Crystal record: In2GeTe6 (C2/c)

The starting structure is a calculated one from the Alexandria database (agm003499299).

The geometry is from PBEsol (our DFT code, 420 eV cutoff) under symmetry constraints. Single-point runs followed with the hybrid HSE06 (our DFT code). Values from the machine-learned potential SevenNet-0 follow a separate relaxation.

Computing times, on virtual CPUs of a shared AMD EPYC server
Method | k-points | One run
PBEsol (our DFT code) | 2×2×3 | 34 s on 2 CPUs
r2SCAN (our DFT code) | 2×2×3 | 35 s on 2 CPUs
HSE06 (our DFT code) | 2×2×2 | 83 s on 2 CPUs
N12-SX (VASP) | 1×1×2 | not given
SevenNet-0 | n/a | under 1 s on 1 CPU
One run is the wall time to compute the 18-atom cell from scratch, at fixed geometry with those k-points, plus any analysis of its bands, orbitals and charges, which differs between methods. Semilocal runs correct the energies, forces and stresses of HSE06 (our DFT code) for a coarse k-mesh, and a single run's time leaves them out.

Spin-orbit coupling is left out of the properties listed below, though the crystal holds Te. The HSE06 k-mesh is coarse, which can put its gap about 0.1 eV off.

The crystal is monoclinic (C2/c). Its primitive cell in POSCAR format:
In2GeTe6
1.0
7.1627 -6.6922 0.0404
7.1627 6.6922 0.0404
-4.1259 0 7.087
Ge In Te
2 4 12
Direct
0.6331 0.3669 0.25
0.3669 0.6331 0.75
0.0923 0.3115 0.4644
0.9077 0.6885 0.5356
0.6885 0.9077 0.0356
0.3115 0.0923 0.9644
0.0211 0.1376 0.637
0.9789 0.8624 0.363
0.8624 0.9789 0.863
0.1376 0.0211 0.137
0.657 0.5892 0.5547
0.343 0.4108 0.4453
0.4108 0.343 0.9453
0.5892 0.657 0.0547
0.8744 0.4048 0.1968
0.1256 0.5952 0.8032
0.5952 0.1256 0.3032
0.4048 0.8744 0.6968

Property | PBEsol | HSE06 | SevenNet-0
Band gap (eV) | 0.53 | 1.15 | n/a
Formation energy (eV/atom) | −0.063 | n/a | −0.186
Volume per atom (Å³) | 37.87 | n/a | 43.01
Bulk modulus (GPa) | 15 | n/a | n/a
Harmonic-mean electron mass (m_e) | 0.324 | 0.416 | n/a

In PBEsol the gap is indirect; the valence edge is mainly Te p; the conduction edge is mainly Te p and In s.

At 0 K, PBEsol finds no imaginary vibration at the zone centre, though SevenNet-0 finds almost no stiffness against one strain.